Relaxed structures: SnO

In SnO, a fraction x of the Sn atoms was replaced by Ge. Every composition used one cell of 8 atoms with 4 of these sites, and the atoms and the lattice relaxed.

SnO (P213), relaxed in HSE06 (our DFT code):
{"group": "P2_13", "cell": {"a": 5.263}, "sites": [["O", "4a", 0.1298, 0.3702, 0.6298], ["Sn", "4a", 0.2393, 0.7393, 0.7607]]}

SnO (P213), relaxed in rev-vdW-DF2 (VASP):
{"group": "P2_13", "cell": {"a": 5.258}, "sites": [["O", "4a", 0.1338, 0.3662, 0.6338], ["Sn", "4a", 0.245, 0.745, 0.755]]}

SnO (P213), relaxed in rMS-RPBEl (VASP):
{"group": "P2_13", "cell": {"a": 5.309}, "sites": [["O", "4a", 0.1315, 0.3685, 0.6315], ["Sn", "4a", 0.2403, 0.7403, 0.7597]]}

SnO (P213), relaxed in LDA (CP2K):
{"group": "P2_13", "cell": {"a": 5.153}, "sites": [["O", "4a", 0.1351, 0.3649, 0.6351], ["Sn", "4a", 0.2447, 0.7447, 0.7553]]}

Sn3GeO4 (R3), relaxed in HSE06 (our DFT code):
{"group": "R3", "cell": {"a": 7.258, "c": 9.099}, "sites": [["Ge", "3a", 0, 0, 0.2694], ["O", "3a", 0, 0, 0.8697], ["O", "9b", 0.1053, 0.4306, 0.0379], ["Sn", "9b", 0, 0.4857, 0.249]]}

Sn3GeO4 (R3), relaxed in PBEsol (our DFT code):
{"group": "R3", "cell": {"a": 7.201, "c": 8.953}, "sites": [["Ge", "3a", 0, 0, 0.2645], ["O", "3a", 0, 0, 0.8651], ["O", "9b", 0.1072, 0.4278, 0.0386], ["Sn", "9b", 0.0025, 0.4934, 0.2516]]}

Sn3GeO4 (R3), relaxed in r2SCAN (our DFT code):
{"group": "R3", "cell": {"a": 7.257, "c": 9.072}, "sites": [["Ge", "3a", 0, 0, 0.2682], ["O", "3a", 0, 0, 0.8688], ["O", "9b", 0.1062, 0.4303, 0.038], ["Sn", "9b", 0.0003, 0.4869, 0.2496]]}

Sn3GeO4 (R3), relaxed in rMS-RPBEl (VASP):
{"group": "R3", "cell": {"a": 7.309, "c": 9.236}, "sites": [["Ge", "3a", 0, 0, 0.2687], ["O", "3a", 0, 0, 0.8686], ["O", "9b", 0.1059, 0.4302, 0.0378], ["Sn", "9b", 0.0027, 0.4882, 0.2498]]}

SnGeO2 (P21), relaxed in HSE06 (our DFT code):
{"group": "P2_1", "cell": {"a": 5.107, "b": 5.014, "c": 5.119, "beta": 92.47}, "sites": [["Ge", "2a", 0.2265, 0.7277, 0.5088], ["O", "2a", 0.1107, 0.3769, 0.4029], ["O", "2a", 0.3573, 0.6414, 0.8547], ["Sn", "2a", 0.2512, 0.254, 0.0219]]}

SnGeO2 (P21), relaxed in PBEsol (our DFT code):
{"group": "P2_1", "cell": {"a": 5.055, "b": 4.977, "c": 5.063, "beta": 91.82}, "sites": [["Ge", "2a", 0.4958, 0.7678, 0.7682], ["O", "2a", 0.1414, 0.8543, 0.6461], ["O", "2a", 0.4047, 0.6249, 0.1148], ["Sn", "2a", 0.0139, 0.753, 0.2478]]}

SnGeO2 (P21), relaxed in r2SCAN (our DFT code):
{"group": "P2_1", "cell": {"a": 5.097, "b": 5.014, "c": 5.11, "beta": 92.18}, "sites": [["Ge", "2a", 0.2282, 0.7279, 0.5076], ["O", "2a", 0.1112, 0.3764, 0.4038], ["O", "2a", 0.3562, 0.6424, 0.8548], ["Sn", "2a", 0.2509, 0.2533, 0.0205]]}

SnGeO2 (P21), relaxed in rev-vdW-DF2 (VASP):
{"group": "P2_1", "cell": {"a": 5.095, "b": 5.048, "c": 5.114, "beta": 91.41}, "sites": [["Ge", "2a", 0.4957, 0.7687, 0.768], ["O", "2a", 0.1412, 0.8546, 0.6482], ["O", "2a", 0.4037, 0.6236, 0.1138], ["Sn", "2a", 0.0129, 0.7532, 0.2502]]}

SnGeO2 (P21), relaxed in rMS-RPBEl (VASP):
{"group": "P2_1", "cell": {"a": 5.155, "b": 5.089, "c": 5.189, "beta": 93.02}, "sites": [["Ge", "2a", 0.228, 0.7218, 0.5065], ["O", "2a", 0.1091, 0.3748, 0.4048], ["O", "2a", 0.3582, 0.6453, 0.8545], ["Sn", "2a", 0.2467, 0.2581, 0.0216]]}

SnGeO2 (P21), relaxed in LDA (CP2K):
{"group": "P2_1", "cell": {"a": 5.003, "b": 4.922, "c": 5.014, "beta": 91.77}, "sites": [["Ge", "2a", 0.4958, 0.7681, 0.7678], ["O", "2a", 0.1418, 0.8532, 0.6467], ["O", "2a", 0.4061, 0.6245, 0.1149], ["Sn", "2a", 0.0148, 0.7543, 0.2482]]}

SnGe3O4 (R3), relaxed in HSE06 (our DFT code):
{"group": "R3", "cell": {"a": 7.103, "c": 8.472}, "sites": [["Ge", "9b", 0.1649, 0.3511, 0.5727], ["O", "3a", 0, 0, 0.8758], ["O", "9b", 0.0593, 0.388, 0.0492], ["Sn", "3a", 0, 0, 0.2583]]}

SnGe3O4 (R3), relaxed in PBEsol (our DFT code):
{"group": "R3", "cell": {"a": 7.026, "c": 8.445}, "sites": [["Ge", "9b", 0.1668, 0.3468, 0.5742], ["O", "3a", 0, 0, 0.8735], ["O", "9b", 0.0629, 0.3876, 0.0507], ["Sn", "3a", 0, 0, 0.2519]]}

SnGe3O4 (R3), relaxed in r2SCAN (our DFT code):
{"group": "R3", "cell": {"a": 7.092, "c": 8.473}, "sites": [["Ge", "9b", 0.1652, 0.3503, 0.5728], ["O", "3a", 0, 0, 0.8751], ["O", "9b", 0.0597, 0.3876, 0.0496], ["Sn", "3a", 0, 0, 0.2578]]}

SnGe3O4 (R3), relaxed in rMS-RPBEl (VASP):
{"group": "R3", "cell": {"a": 7.237, "c": 8.56}, "sites": [["Ge", "9b", 0.1626, 0.3515, 0.5734], ["O", "3a", 0, 0, 0.8755], ["O", "9b", 0.0615, 0.389, 0.049], ["Sn", "3a", 0, 0, 0.2573]]}

GeO (P213), relaxed in HSE06 (our DFT code):
{"group": "P2_13", "cell": {"a": 4.867}, "sites": [["Ge", "4a", 0.2353, 0.7353, 0.7647], ["O", "4a", 0.1297, 0.3703, 0.6297]]}

GeO (P213), relaxed in rev-vdW-DF2 (VASP):
{"group": "P2_13", "cell": {"a": 4.891}, "sites": [["Ge", "4a", 0.239, 0.739, 0.761], ["O", "4a", 0.1319, 0.3681, 0.6319]]}

GeO (P213), relaxed in rMS-RPBEl (VASP):
{"group": "P2_13", "cell": {"a": 4.955}, "sites": [["Ge", "4a", 0.2317, 0.7317, 0.7683], ["O", "4a", 0.1308, 0.3692, 0.6308]]}
